Hg2Pt2Ga (C2/c)

Hg2Pt2Ga was derived from Mg2Pt2Ga (Immm) by replacing Mg by Hg, then relaxing it anew from a structure of space group C2/c.

We optimised the atoms and lattice with plane-wave r2SCAN in VASP, keeping the symmetry. For comparison we relaxed it with PBEsol (VASP) and the machine-learned potential PET-OMat-S.

Computing times, on virtual CPUs of a shared Intel Xeon server
Method | k-points | One run
r2SCAN (VASP) | 7×7×5 | not given
r2SCAN (GPAW) | 7×7×5 | 4.7 min on 8 CPUs
PBEsol (VASP) | 7×7×5 | not given
PET-OMat-S | n/a | under 1 s on 1 CPU
One run is the wall time to compute the 10-atom cell from scratch, at fixed geometry with those k-points, plus any analysis of its bands, orbitals and charges, which differs between methods.

The density of states is a broadened average over interpolated bands, and can be 20% or more from the value at the Fermi level itself.

Monoclinic, C2/c (No. 15), with a = 9.715 Å, b = 5.259 Å, c = 7.601 Å, β = 98.8°
Hg 8f (0.153, 0.120, 0.157)
Ga 4e (0, 0.627, 1/4)
Pt 8f (0.127, 0.365, 0.497)

At 0 K, PET-OMat-S finds no imaginary vibration in a supercell of 80 atoms. In r2SCAN another structure, of space group Immm, lies 5 meV/atom lower.

Method | Formation energy (eV/atom) | Volume per atom (Å³) | Bulk modulus (GPa) | Density of states at E_F (states/eV per atom)
r2SCAN | −0.227 | 19.19 | n/a | 0.30
PBEsol | −0.217 | 18.39 | n/a | 0.30
PET-OMat-S | −0.188 | 19.82 | 71 | n/a

It has no band gap in r2SCAN.